Relaxed structures: Sc2InGaN4

Hydrostatic pressure was applied to Sc2InGaN4. The atoms and the lattice relaxed at each pressure.

Sc2InGaN4 (Ima2), at 2.5 GPa, relaxed in HSE06 (VASP):
{"group": "Ima2", "cell": {"a": 6.729, "b": 6.751, "c": 9.645}, "sites": [["Ga", "4a", 0, 0, 0.9975], ["In", "4b", 0.25, 0.7482, 0.7504], ["N", "4b", 0.25, 0.0051, 0.6234], ["N", "4b", 0.25, 0.0058, 0.1122], ["N", "8c", 0.0065, 0.2412, 0.8827], ["Sc", "4a", 0, 0, 0.5014], ["Sc", "4b", 0.25, 0.2486, 0.7498]]}

Sc2InGaN4 (Ima2), at 2.5 GPa, relaxed in PBEsol (Quantum ESPRESSO):
{"group": "Ima2", "cell": {"a": 6.692, "b": 6.722, "c": 9.615}, "sites": [["Ga", "4a", 0, 0, 0.9974], ["In", "4b", 0.25, 0.7467, 0.7504], ["N", "4b", 0.25, 0.0049, 0.6237], ["N", "4b", 0.25, 0.0072, 0.1119], ["N", "8c", 0.0072, 0.2419, 0.8827], ["Sc", "4a", 0, 0, 0.5016], ["Sc", "4b", 0.25, 0.2487, 0.7496]]}

Sc2InGaN4 (Ima2), at 2.5 GPa, relaxed in r2SCAN (VASP):
{"group": "Ima2", "cell": {"a": 6.74, "b": 6.766, "c": 9.667}, "sites": [["Ga", "4a", 0, 0, 0.9971], ["In", "4b", 0.25, 0.7475, 0.7504], ["N", "4b", 0.25, 0.0049, 0.6238], ["N", "4b", 0.25, 0.0063, 0.1115], ["N", "8c", 0.0067, 0.2411, 0.8829], ["Sc", "4a", 0, 0, 0.5016], ["Sc", "4b", 0.25, 0.2488, 0.7497]]}

Sc2InGaN4 (Ima2), at 5 GPa, relaxed in HSE06 (VASP):
{"group": "Ima2", "cell": {"a": 6.692, "b": 6.717, "c": 9.603}, "sites": [["Ga", "4a", 0, 0, 0.9975], ["In", "4b", 0.25, 0.7479, 0.7504], ["N", "4b", 0.25, 0.005, 0.6236], ["N", "4b", 0.25, 0.0058, 0.112], ["N", "8c", 0.0065, 0.2411, 0.8827], ["Sc", "4a", 0, 0, 0.5014], ["Sc", "4b", 0.25, 0.2488, 0.7497]]}

Sc2InGaN4 (Ima2), at 5 GPa, relaxed in PBEsol (Quantum ESPRESSO):
{"group": "Ima2", "cell": {"a": 6.654, "b": 6.686, "c": 9.574}, "sites": [["Ga", "4a", 0, 0, 0.9974], ["In", "4b", 0.25, 0.7463, 0.7504], ["N", "4b", 0.25, 0.0047, 0.6239], ["N", "4b", 0.25, 0.0072, 0.1116], ["N", "8c", 0.0072, 0.2419, 0.8828], ["Sc", "4a", 0, 0, 0.5015], ["Sc", "4b", 0.25, 0.2489, 0.7495]]}

Sc2InGaN4 (Ima2), at 5 GPa, relaxed in r2SCAN (VASP):
{"group": "Ima2", "cell": {"a": 6.702, "b": 6.732, "c": 9.625}, "sites": [["Ga", "4a", 0, 0, 0.9972], ["In", "4b", 0.25, 0.7471, 0.7504], ["N", "4b", 0.25, 0.0048, 0.624], ["N", "4b", 0.25, 0.0063, 0.1113], ["N", "8c", 0.0067, 0.2411, 0.883], ["Sc", "4a", 0, 0, 0.5016], ["Sc", "4b", 0.25, 0.249, 0.7497]]}

Sc2InGaN4 (Ima2), at 7.5 GPa, relaxed in HSE06 (VASP):
{"group": "Ima2", "cell": {"a": 6.658, "b": 6.685, "c": 9.566}, "sites": [["Ga", "4a", 0, 0, 0.9976], ["In", "4b", 0.25, 0.7475, 0.7504], ["N", "4b", 0.25, 0.0048, 0.6237], ["N", "4b", 0.25, 0.0058, 0.1117], ["N", "8c", 0.0065, 0.2411, 0.8828], ["Sc", "4a", 0, 0, 0.5014], ["Sc", "4b", 0.25, 0.249, 0.7496]]}

Sc2InGaN4 (Ima2), at 7.5 GPa, relaxed in PBEsol (Quantum ESPRESSO):
{"group": "Ima2", "cell": {"a": 6.619, "b": 6.652, "c": 9.537}, "sites": [["Ga", "4a", 0, 0, 0.9974], ["In", "4b", 0.25, 0.7459, 0.7504], ["N", "4b", 0.25, 0.0044, 0.6241], ["N", "4b", 0.25, 0.0072, 0.1114], ["N", "8c", 0.0072, 0.2418, 0.8828], ["Sc", "4a", 0, 0, 0.5015], ["Sc", "4b", 0.25, 0.2491, 0.7495]]}

Sc2InGaN4 (Ima2), at 7.5 GPa, relaxed in r2SCAN (VASP):
{"group": "Ima2", "cell": {"a": 6.668, "b": 6.699, "c": 9.586}, "sites": [["Ga", "4a", 0, 0, 0.9973], ["In", "4b", 0.25, 0.7467, 0.7504], ["N", "4b", 0.25, 0.0046, 0.6241], ["N", "4b", 0.25, 0.0063, 0.1111], ["N", "8c", 0.0067, 0.241, 0.883], ["Sc", "4a", 0, 0, 0.5015], ["Sc", "4b", 0.25, 0.2492, 0.7496]]}
